Crystal record: FeCo5B2 (P21)

This crystal was derived from Fe3B (Pnma) by replacing 83.3% of the Fe by Co in an ordered pattern.

We optimised the atoms and lattice with plane-wave r2SCAN in VASP, keeping the symmetry. For comparison we relaxed it with PBEsol (VASP) and the machine-learned potential PET-OMat-S.

Computing times, on virtual CPUs of a shared Intel Xeon server
Method | k-points | One run
r2SCAN (VASP) | 6×5×7 | not given
PBEsol (VASP) | 6×5×7 | not given
PET-OMat-S | n/a | under 1 s on 1 CPU
PBEsol+DMFT (w2dynamics) | 8×8×6 | 20 min on 16 CPUs
One run is the wall time to compute the 16-atom cell from scratch, at fixed geometry with those k-points, plus any analysis of its bands, orbitals and charges, which differs between methods. DMFT's k-points and times are for primitive cells, which can have fewer atoms, and one run covers its bands and all the iterations of its loop.

r2SCAN tends to overstate a metal's moments. The spins were started parallel, and another order may lie lower.

The crystal is monoclinic (P21). Its primitive cell in fractional coordinates:
a, b, c = 5.194, 6.585, 4.394 Å; α, β, γ = 90°, 91.5°, 90°
B 0.379 0.2492 0.9329
B 0.621 0.7492 0.0671
B 0.1176 0.755 0.4387
B 0.8824 0.255 0.5613
Co 0.0314 0.2489 0.1421
Co 0.9686 0.7489 0.8579
Co 0.4827 0.7503 0.6282
Co 0.5173 0.2503 0.3718
Co 0.1815 0.0605 0.6485
Co 0.8163 0.9425 0.3498
Co 0.3225 0.9402 0.1529
Co 0.6775 0.4402 0.8471
Co 0.8185 0.5605 0.3515
Co 0.1837 0.4425 0.6502
Fe 0.6813 0.0534 0.85
Fe 0.3187 0.5534 0.15

Formation energy (eV/atom): r2SCAN gives −0.144, PBEsol gives −0.233, PET-OMat-S gives −0.192
Spin moment per atom (μB): r2SCAN gives 1.20, PBEsol gives 0.93
Volume per atom (Å³): r2SCAN gives 9.39, PBEsol gives 9.07, PET-OMat-S gives 9.44
Bulk modulus (GPa): PET-OMat-S gives 217

It has no band gap in r2SCAN, and the states at the Fermi level are mainly Co d. Dynamical mean-field theory (PBEsol+DMFT in w2dynamics; U = 7.3 eV and J = 0.88 eV on Co d; U = 6.6 eV and J = 0.82 eV on Fe d) describes the paramagnet at 600 K. Such results depend on U and J. The paramagnet is a metal whose quasiparticles are damped, so its mass enhancement is rough. It has a mass enhancement of 2.1 and unscreened d moments of up to 1.5 μB.

At 0 K, PET-OMat-S finds no imaginary vibration in a supercell of 64 atoms. Its r2SCAN energy of mixing from Fe3B and Co3B in the Pnma structure is −6 meV/atom.